Relaxed structures: Pt3Cu7

One point defect at a time was put into Pt3Cu7: Cu vacancy (site 1 of 4); Cu vacancy (site 4 of 4); Pt vacancy (next to 10 Cu and 2 Pt). The perfect cell has 30 atoms. Its lattice was held, and the atoms relaxed.

Pt3Cu7 (P-1), relaxed in r2SCAN:
{"group": "P-1", "cell": {"a": 3.751, "b": 5.217, "c": 6.936, "alpha": 102.75, "beta": 105.69, "gamma": 90.0}, "sites": [["Cu", "1c", 0, 0.5, 0], ["Cu", "2i", 0.1997, 0.101, 0.3993], ["Cu", "2i", 0.4006, 0.1947, 0.8012], ["Cu", "2i", 0.4015, 0.6963, 0.8029], ["Pt", "1a", 0, 0, 0], ["Pt", "2i", 0.1962, 0.6079, 0.3928]]}

Pt3Cu7 (P-1), relaxed in PBEsol:
{"group": "P-1", "cell": {"a": 3.729, "b": 5.195, "c": 6.899, "alpha": 102.53, "beta": 105.68, "gamma": 90.0}, "sites": [["Cu", "1c", 0, 0.5, 0], ["Cu", "2i", 0.1998, 0.1005, 0.3995], ["Cu", "2i", 0.4004, 0.1949, 0.801], ["Cu", "2i", 0.4016, 0.6967, 0.803], ["Pt", "1a", 0, 0, 0], ["Pt", "2i", 0.1964, 0.6068, 0.3931]]}

A neutral Cu vacancy (site 1 of 4) in Pt3Cu7 (P-1), 30-atom cell, relaxed in r2SCAN:
{"group": "P-1", "cell": {"a": 6.426, "b": 6.936, "c": 9.137, "alpha": 110.37, "beta": 90.89, "gamma": 91.23}, "sites": [["Cu", "2i", 0.0002, 0.5986, 0.3983], ["Cu", "2i", 0.0014, 0.1949, 0.2986], ["Cu", "2i", 0.0034, 0.2, 0.8009], ["Cu", "2i", 0.3301, 0.6013, 0.0674], ["Cu", "2i", 0.3305, 0.8016, 0.3652], ["Cu", "2i", 0.3316, 0.8047, 0.8667], ["Cu", "2i", 0.332, 0.3979, 0.2662], ["Cu", "2i", 0.3349, 0.1972, 0.4669], ["Cu", "2i", 0.335, 0.0013, 0.6691], ["Cu", "2i", 0.3369, 0.1977, 0.968], ["Pt", "1b", 0, 0, 0.5], ["Pt", "2i", 0.0061, 0.3831, 0.098], ["Pt", "2i", 0.3267, 0.9996, 0.1639], ["Pt", "2i", 0.3272, 0.6075, 0.5656], ["Pt", "2i", 0.3395, 0.3955, 0.7694]]}

A neutral Cu vacancy (site 1 of 4) in Pt3Cu7 (P-1), 30-atom cell, relaxed in PBEsol:
{"group": "P-1", "cell": {"a": 6.395, "b": 6.899, "c": 9.089, "alpha": 110.23, "beta": 90.81, "gamma": 91.07}, "sites": [["Cu", "2i", 0.0005, 0.5985, 0.3984], ["Cu", "2i", 0.0008, 0.1951, 0.2987], ["Cu", "2i", 0.0037, 0.1998, 0.8007], ["Cu", "2i", 0.3305, 0.8012, 0.365], ["Cu", "2i", 0.3305, 0.601, 0.0675], ["Cu", "2i", 0.3316, 0.3979, 0.266], ["Cu", "2i", 0.332, 0.805, 0.8665], ["Cu", "2i", 0.3345, 0.1971, 0.4666], ["Cu", "2i", 0.3357, 0.0014, 0.6688], ["Cu", "2i", 0.337, 0.1978, 0.9676], ["Pt", "1b", 0, 0, 0.5], ["Pt", "2i", 0.0053, 0.383, 0.0975], ["Pt", "2i", 0.3258, 0.9996, 0.1635], ["Pt", "2i", 0.328, 0.6072, 0.5657], ["Pt", "2i", 0.3387, 0.396, 0.769]]}

A neutral Cu vacancy (site 4 of 4) in Pt3Cu7 (P-1), 30-atom cell, relaxed in r2SCAN:
29
Lattice="-1.1726 -3.7505 5.084 6.6775 -1.8753 -0.0314 -1.1726 7.5011 5.084" pbc="T T T"
Cu 2.546 0.002 0.506
Cu 0.949 1.883 1.535
Pt 3.618 -1.827 2.013
Pt 3.607 1.838 2.003
Cu -0.577 0.009 2.54
Pt 1.917 0.001 3.077
Pt 1.91 3.742 3.085
Cu 4.545 -3.734 3.51
Cu 0.38 -1.874 4.078
Cu 0.364 1.875 4.089
Cu 0.38 5.624 4.073
Cu 2.96 -1.864 4.562
Cu 2.959 1.855 4.555
Cu 2.95 5.632 4.568
Pt 5.498 -1.858 5.033
Pt 5.493 1.854 5.029
Cu 1.386 -0.02 5.59
Cu 1.376 3.771 5.6
Cu 3.952 -0.008 6.029
Cu 3.949 -3.744 6.061
Cu 3.943 3.754 6.051
Cu -0.211 1.873 6.609
Cu -0.208 5.619 6.606
Pt 2.421 1.871 7.065
Cu 4.917 -1.876 7.59
Cu 4.92 1.866 7.581
Pt 0.744 3.757 8.165
Cu 3.367 -0.017 8.598
Pt 4.326 1.877 10.125

A neutral Cu vacancy (site 4 of 4) in Pt3Cu7 (P-1), 30-atom cell, relaxed in PBEsol:
29
Lattice="-1.1566 -3.7289 5.0645 6.6418 -1.8645 -0.0184 -1.1566 7.4578 5.0645" pbc="T T T"
Cu 2.536 0.002 0.508
Cu 0.952 1.873 1.526
Pt 3.599 -1.816 2.022
Pt 3.59 1.825 2.014
Cu -0.567 0.011 2.528
Pt 1.917 0 3.068
Pt 1.911 3.72 3.074
Cu 4.527 -3.714 3.509
Cu 0.386 -1.863 4.064
Cu 0.371 1.865 4.071
Cu 0.388 5.59 4.06
Cu 2.948 -1.855 4.559
Cu 2.946 1.846 4.551
Cu 2.941 5.6 4.562
Pt 5.476 -1.843 5.021
Pt 5.471 1.84 5.019
Cu 1.388 -0.02 5.574
Cu 1.38 3.748 5.582
Cu 3.941 -3.722 6.05
Cu 3.937 -0.009 6.018
Cu 3.933 3.732 6.039
Cu -0.197 1.862 6.583
Cu -0.194 5.585 6.58
Pt 2.418 1.86 7.052
Cu -1.733 -0.002 7.589
Cu 4.909 1.856 7.563
Pt 0.758 3.736 8.134
Cu 3.367 -0.016 8.578
Pt 4.324 1.866 10.098

A neutral Pt vacancy (next to 10 Cu and 2 Pt) in Pt3Cu7 (P-1), 30-atom cell, relaxed in r2SCAN:
29
Lattice="-1.1726 -3.7505 5.084 6.6775 -1.8753 -0.0314 -1.1726 7.5011 5.084" pbc="T T T"
Pt 0.003 0.001 0.026
Cu 2.545 0.009 0.517
Cu 0.984 1.835 1.564
Pt 3.571 -1.827 1.988
Cu 6.088 1.859 2.515
Cu -0.524 0.005 2.562
Pt 1.913 3.713 3.08
Cu 4.545 -3.739 3.511
Cu 4.523 -0.001 3.514
Cu 0.397 -1.859 4.081
Cu 0.392 1.856 4.084
Cu 0.385 5.627 4.093
Cu 2.935 -1.824 4.521
Cu 2.925 1.798 4.51
Pt -1.154 -0.001 5.071
Pt 5.484 1.878 5.063
Cu 1.392 -0.011 5.519
Cu 1.376 3.757 5.582
Cu 3.939 -0.015 6.043
Cu 3.949 -3.746 6.062
Cu 3.949 3.763 6.065
Cu -0.21 1.869 6.63
Cu -0.185 5.675 6.657
Pt 2.414 1.864 7.041
Pt 2.396 -1.905 7.054
Cu 4.915 1.884 7.604
Pt 0.744 3.782 8.157
Cu 3.364 -0.005 8.604
Cu 1.778 1.885 9.629

A neutral Pt vacancy (next to 10 Cu and 2 Pt) in Pt3Cu7 (P-1), 30-atom cell, relaxed in PBEsol:
29
Lattice="-1.1566 -3.7289 5.0645 6.6418 -1.8645 -0.0184 -1.1566 7.4578 5.0645" pbc="T T T"
Pt 0.001 0.003 0.019
Cu 2.53 0.01 0.517
Cu 0.983 1.823 1.557
Pt 3.552 -1.814 1.993
Cu 6.06 1.845 2.52
Cu -0.517 0.006 2.551
Pt 1.912 3.694 3.066
Cu 4.527 -3.715 3.508
Cu 4.506 -0.002 3.516
Cu 0.407 -1.844 4.064
Cu 0.402 1.842 4.069
Cu 0.392 5.594 4.078
Cu 2.927 -1.817 4.515
Cu 2.92 1.792 4.505
Pt -1.14 -0.003 5.056
Pt 5.466 1.866 5.057
Cu 1.396 -0.013 5.505
Cu 1.382 3.736 5.562
Cu 3.937 -3.725 6.048
Cu 3.929 -0.017 6.036
Cu 3.937 3.744 6.051
Cu -0.195 1.857 6.604
Cu -0.172 5.645 6.63
Pt 2.393 -1.898 7.043
Pt 2.412 1.855 7.028
Cu 4.904 1.875 7.586
Pt 0.758 3.759 8.125
Cu 3.362 -0.007 8.583
Cu 1.784 1.875 9.602
